HfZrSnO6 (I4mm)

HfZrSnO6 was derived from HfZrTiO6 (I4mm; itself made from ZrO2 by substitution) by replacing Ti by Sn.

Method
We optimised the atoms and lattice with plane-wave r2SCAN in VASP, keeping the symmetry. We then ran the hybrid HSE06 (VASP) on the result. For comparison we relaxed it with PBEsol (VASP) and the machine-learned potential MACE-MPA-0.

Computing times, on virtual CPUs of a shared Intel Xeon server
Method | k-points | One run
r2SCAN (VASP) | 9×9×9 | 4.6 min on 1 CPU
PBEsol (VASP) | 9×9×9 | 2.5 min on 1 CPU
MS-B86bl (VASP) | 9×9×9 | 3.1 min on 2 CPUs
r2SCAN+rVV10 (VASP) | 9×9×9 | 3.7 min on 2 CPUs
sX-LDA (VASP) | 5×5×5 | 39 min on 16 CPUs
HSE06 (VASP) | 5×5×5 | 23 min on 16 CPUs
HSE06+BSE (VASP) | 7×7×7 | 21 min on 16 CPUs
MACE-MPA-0 | n/a | under 1 s on 1 CPU
One run is the wall time to compute the 9-atom cell from scratch, at fixed geometry with those k-points, plus any analysis of its bands, orbitals and charges, which differs between methods. The time of a method with +BSE in its name includes its semilocal bands and screening, but not the run whose gap it borrows.

A machine-learned potential finds that this structure, once disturbed, distorts and gains at least 98 meV per atom.

Structure
data_HfZrSnO6
_symmetry_space_group_name_H-M 'I4mm'
_symmetry_Int_Tables_number 107
_cell_length_a 3.586
_cell_length_b 3.586
_cell_length_c 15.212
_cell_angle_alpha 90
_cell_angle_beta 90
_cell_angle_gamma 90
loop_
_atom_site_label
_atom_site_fract_x
_atom_site_fract_y
_atom_site_fract_z
O1 0 0.5 0.0837
O2 0 0.5 0.2507
O3 0 0.5 0.4155
Sn1 0 0 0.6672
Zr1 0 0 0.9994
Hf1 0 0 0.3336

Hf has 8 O at 2.18 to 2.19 Å; Zr has 8 O at 2.20 Å; Sn has 8 O at 2.20 Å.

Stability
At 0 K, MACE-MPA-0 finds it unstable, with imaginary vibration in a supercell of 36 atoms (down to 258i cm⁻¹).

Properties
Property | Method and value
Band gap (eV) | r2SCAN gives 2.08, HSE06 gives 2.97, PBEsol gives 1.44
Formation energy (eV/atom) | r2SCAN gives −3.053, PBEsol gives −2.877, MACE-MPA-0 gives −2.894
Volume per atom (Å³) | r2SCAN gives 10.87, PBEsol gives 10.81, MACE-MPA-0 gives 11.17
Bulk modulus (GPa) | MACE-MPA-0 gives 236
Harmonic-mean electron mass (m_e) | r2SCAN gives 0.343, PBEsol gives 0.304
Harmonic-mean hole mass (m_e) | r2SCAN gives 0.89, PBEsol gives 0.89

In r2SCAN the gap is indirect; the valence edge is mainly O p. Excitons were added by the Bethe-Salpeter equation (HSE06+BSE, in VASP), on r2SCAN bands moved rigidly to the gap of HSE06. The equation's k-mesh and limited bands can put its refractive index 5% off, or 10% near the absorption edge. HSE06's gap is often 1 to 3 eV too narrow in a wide-gap crystal, and about 1 eV in a thin film, which puts the excitons too low by as much, and an index up to 15% too high. In HSE06+BSE, the mean refractive index at 589 nm is 2.27.